Relaxed structures: LaPd8Cu4

In LaPd8Cu4, one Pd atom in 16 (12-fold site) was replaced by Cd or Au. All runs used one cell of 26 atoms, in which the atoms and the lattice relaxed.

LaPd8Cu4 (C2/m), relaxed in HSE06:
{"group": "C2/m", "cell": {"a": 10.245, "b": 8.941, "c": 5.014, "beta": 119.23}, "sites": [["Cu", "4e", 0.25, 0.25, 0], ["Cu", "4f", 0.25, 0.25, 0.5], ["La", "2a", 0, 0, 0], ["Pd", "4g", 0, 0.3482, 0], ["Pd", "4h", 0, 0.2199, 0.5], ["Pd", "4i", 0.1517, 0.5, 0.6515], ["Pd", "4i", 0.2201, 0, 0.7201]]}

Cd substituting for Pd (12-fold site) in LaPd8Cu4 (C2/m), 1 in 16, relaxed in r2SCAN:
26
Lattice="-4.4472 4.4583 2.5246 4.4472 4.4583 2.5246 4.4472 4.455 -7.568" pbc="T T T"
Pd 2.491 4.456 -5.045
Pd 4.455 6.453 -5.045
Pd 5.814 8.928 -5.029
La 0.062 8.903 -4.935
Cu 2.239 6.679 -3.779
Cu 2.23 11.115 -3.766
Cu 6.66 11.15 -3.775
Pd 1.367 4.442 -2.536
Pd 0.008 6.917 -2.52
Pd 4.465 7.549 -2.512
Pd 2.007 8.914 -2.52
Pd 4.465 10.279 -2.528
Cu 2.23 6.713 -1.275
Cu 6.66 6.678 -1.266
Cu 2.239 11.149 -1.261
La 0.062 8.925 -0.106
Pd -0.04 3.08 -0.009
Cd 2.407 4.457 0.001
Pd -0.04 5.834 0.012
Pd 4.42 6.404 0.002
Pd 3.1 8.91 0.016
Cu -2.247 6.645 1.262
Cu 2.2 6.728 1.266
Pd -1.347 4.463 2.512
Pd -0.027 6.969 2.525
Pd 1.933 8.916 2.526

Cd substituting for Pd (12-fold site) in LaPd8Cu4 (C2/m), 1 in 16, relaxed in PBEsol:
26
Lattice="-4.4188 4.4258 2.4984 4.4188 4.4258 2.4984 4.4188 4.4228 -7.4899" pbc="T T T"
Pd 2.482 4.424 -4.993
Pd 4.426 6.396 -4.993
Pd 5.767 8.86 -4.971
La 0.06 8.84 -4.893
Cu 2.224 6.632 -3.741
Cu 2.214 11.035 -3.729
Cu 6.618 11.068 -3.736
Pd 1.348 4.413 -2.517
Pd 0.007 6.877 -2.495
Pd 4.434 7.503 -2.489
Pd 1.984 8.849 -2.494
Pd 4.434 10.196 -2.5
Cu 6.618 6.631 -1.253
Cu 2.214 6.663 -1.26
Cu 2.224 11.067 -1.248
La 0.06 8.859 -0.096
Pd -0.04 3.066 -0.007
Cd 2.405 4.425 0.001
Pd -0.04 5.784 0.01
Pd 4.396 6.362 0.002
Pd 3.088 8.848 0.013
Cu -2.232 6.599 1.25
Cu 2.187 6.677 1.251
Pd -1.331 4.428 2.488
Pd -0.023 6.914 2.499
Pd 1.918 8.851 2.5

Cd substituting for Pd (12-fold site) in LaPd8Cu4 (C2/m), 1 in 16, relaxed in HSE06:
26
Lattice="-4.4602 4.4744 2.543 4.4602 4.4744 2.543 4.4602 4.4711 -7.623" pbc="T T T"
Pd 2.507 4.472 -5.082
Pd 4.469 6.474 -5.082
La 0.07 8.932 -4.954
Cu 2.248 6.703 -3.807
Cu 2.239 11.155 -3.79
Cu 6.678 11.192 -3.802
Pd 1.376 4.454 -2.552
Pd 0.009 6.944 -2.539
Pd 4.48 7.573 -2.53
Pd 2.007 8.946 -2.539
Pd 4.48 10.32 -2.547
Cu 2.239 6.738 -1.287
Cu 6.678 6.701 -1.275
Cu 2.248 11.19 -1.27
La 0.07 8.961 -0.123
Pd -0.037 3.086 -0.011
Cd 2.399 4.474 0.001
Pd -0.037 5.861 0.014
Pd 4.425 6.406 0.002
Pd 3.104 8.939 0.014
Cu -2.256 6.666 1.269
Cu 2.204 6.756 1.277
Pd -1.356 4.482 2.532
Pd -0.035 7.016 2.544
Pd 1.938 8.948 2.544
Pd 1.376 4.494 2.555

Au substituting for Pd (12-fold site) in LaPd8Cu4 (C2/m), 1 in 16, relaxed in r2SCAN:
26
Lattice="-4.4544 4.4548 2.5106 4.4544 4.4548 2.5106 4.4544 4.4539 -7.5302" pbc="T T T"
Cu 2.225 6.684 -6.27
Pd 2.5 4.454 -5.02
Pd 4.459 6.43 -5.017
La 0.025 8.905 -4.976
Pd 5.803 8.914 -4.989
Cu 2.236 6.681 -3.764
Cu 2.229 11.122 -3.756
Pd 1.349 4.449 -2.54
Pd 0.005 6.933 -2.513
Pd 4.466 7.553 -2.509
Pd 1.986 8.909 -2.509
Pd 4.466 10.264 -2.51
Cu 2.229 6.696 -1.263
Cu 6.679 6.679 -1.259
Cu 2.236 11.137 -1.255
Pd -0.026 3.088 0.003
Au 2.462 4.455 0
Pd -0.026 5.821 -0.002
Pd 4.45 6.424 -0.003
La 0.025 8.913 -0.043
Pd 3.099 8.909 0.007
Cu -2.237 6.665 1.252
Cu 2.218 6.699 1.259
Pd -1.355 4.454 2.504
Pd -0.005 6.94 2.514
Pd 1.954 8.909 2.511

Au substituting for Pd (12-fold site) in LaPd8Cu4 (C2/m), 1 in 16, relaxed in PBEsol:
26
Lattice="-4.4236 4.424 2.4858 4.4236 4.424 2.4858 4.4236 4.423 -7.4556" pbc="T T T"
Cu 2.21 6.637 -6.208
Pd 2.487 4.423 -4.97
Pd 4.428 6.379 -4.967
La 0.024 8.844 -4.931
Pd 5.755 8.851 -4.94
Cu 2.22 6.635 -3.727
Cu 2.213 11.045 -3.719
Pd 1.332 4.42 -2.515
Pd 0.004 6.891 -2.488
Pd 4.434 7.509 -2.485
Pd 1.965 8.847 -2.484
Pd 4.434 10.185 -2.484
Cu 2.213 6.65 -1.25
Cu 6.633 6.633 -1.247
Cu 2.22 11.059 -1.242
Pd -0.024 3.076 0.003
Au 2.451 4.424 0
Pd -0.024 5.771 -0.002
Pd 4.42 6.377 -0.003
Pd 3.086 8.848 0.007
La 0.024 8.851 -0.038
Cu -2.221 6.619 1.24
Cu 2.203 6.653 1.246
Pd -1.337 4.423 2.48
Pd -0.004 6.895 2.489
Pd 1.937 8.848 2.486

Au substituting for Pd (12-fold site) in LaPd8Cu4 (C2/m), 1 in 16, relaxed in HSE06:
26
Lattice="-4.4687 4.472 2.5256 4.4687 4.472 2.5256 4.4687 4.4697 -7.5728" pbc="T T T"
Cu 2.231 6.709 -6.305
Pd 2.514 4.47 -5.048
Pd 4.473 6.449 -5.044
La 0.03 8.936 -4.993
Pd 5.827 8.951 -5.023
Cu 2.243 6.705 -3.785
Cu 2.238 11.164 -3.774
Pd 1.358 4.461 -2.547
Pd 0.005 6.963 -2.527
Pd 4.481 7.579 -2.521
Pd 1.983 8.942 -2.523
Pd 4.481 10.305 -2.524
Cu 2.238 6.72 -1.271
Cu 6.699 6.703 -1.265
Cu 2.243 11.179 -1.26
La 0.03 8.948 -0.052
Pd -0.022 3.098 0.002
Au 2.466 4.471 0.001
Pd -0.022 5.844 0
Pd 4.459 6.43 -0.002
Pd 3.105 8.942 0.007
Cu -2.244 6.689 1.259
Cu 2.224 6.725 1.269
Pd -1.364 4.473 2.52
Pd -0.01 6.985 2.53
Pd 1.954 8.943 2.527
